Relaxed structures: SnSi4CGe4

One point defect at a time was put into SnSi4CGe4: Ge vacancy (site 1 of 4); Si-on-Ge antisite (site 2 of 4). The perfect cell has 30 atoms. Its lattice was held, and the atoms relaxed.

SnSi4CGe4 (Cm), relaxed in PBE (GPAW):
{"group": "Cm", "cell": {"a": 12.851, "b": 3.838, "c": 9.582, "beta": 119.55}, "sites": [["C", "2a", 0.1958, 0, 0.5275], ["Ge", "2a", 0.1119, 0.5, 0.1687], ["Ge", "2a", 0.31, 0.5, 0.9572], ["Ge", "2a", 0.413, 0, 0.3692], ["Ge", "2a", 0.4739, 0.5, 0.7364], ["Si", "2a", 0.0107, 0, 0.0095], ["Si", "2a", 0.1234, 0.5, 0.4306], ["Si", "2a", 0.3116, 0.5, 0.2084], ["Si", "2a", 0.3621, 0, 0.5857], ["Sn", "2a", 0.1877, 0, 0.7568]]}

A neutral Ge vacancy (site 1 of 4) in SnSi4CGe4 (Cm), 30-atom cell, relaxed in PBE (GPAW):
29
Lattice="6.4253 -5.7573 -0.0205 6.4253 5.7573 -0.0205 -4.6992 0 8.3507" pbc="T T T"
Ge 8.674 -2.084 0.359
Ge 8.674 2.084 0.359
Sn 9.384 0 1.91
Sn 2.814 -1.522 2
Ge -0.681 0 1.966
Sn 2.814 1.522 2
Ge 5.483 -1.935 2.222
Ge 5.483 1.935 2.222
Si 6.243 -3.903 3.413
Si 6.288 0 3.419
Si 6.243 3.903 3.413
C 1.665 -1.865 3.947
C 8.163 0 3.854
C 1.665 1.865 3.947
Si 2.187 -3.738 4.721
Si 2.187 3.738 4.721
Si 2.061 0 4.861
Ge 4.581 -3.872 5.251
Ge 4.546 0 5.297
Ge 4.581 3.872 5.251
Si 5.154 -1.93 6.6
Si 5.154 1.93 6.6
Si -1.782 0 6.796
Ge 1.141 -3.86 6.919
Ge 1.141 3.86 6.919
Ge 0.791 0 7.07
Si -4.213 0 8.011
Si 1.609 -1.932 8.283
Si 1.609 1.932 8.283

A neutral Si-on-Ge antisite (site 2 of 4) in SnSi4CGe4 (Cm), 30-atom cell, relaxed in PBE (GPAW):
30
Lattice="6.4253 -5.7573 -0.0205 6.4253 5.7573 -0.0205 -4.6992 0 8.3507" pbc="T T T"
Ge 8.673 -1.925 0.329
Ge 2.247 0.006 0.349
Ge 8.654 1.919 0.335
Sn 2.87 -1.919 2.019
Sn 9.296 0 1.998
Sn 2.91 1.919 2.023
Ge 5.523 -1.911 2.18
Ge -0.902 -0.008 2.201
Si 5.531 1.919 2.184
Si 6.256 -3.838 3.429
Si 6.243 0.033 3.413
Si 6.243 3.805 3.413
C 1.681 -1.931 3.93
C 8.106 0.012 3.91
C 1.696 1.919 3.925
Si 2.161 -3.838 4.74
Si 2.16 0.001 4.741
Si 2.16 3.837 4.741
Ge 4.583 -3.838 5.242
Ge 4.578 0.003 5.234
Ge 4.578 3.835 5.234
Si 5.131 -1.915 6.577
Si -1.294 -0.004 6.598
Si 5.112 1.919 6.583
Ge 1.072 -3.838 6.926
Ge 1.085 0.004 6.938
Ge 1.085 3.834 6.938
Si 8.061 0.005 8.233
Si 1.636 -1.924 8.253
Si 1.612 1.919 8.293
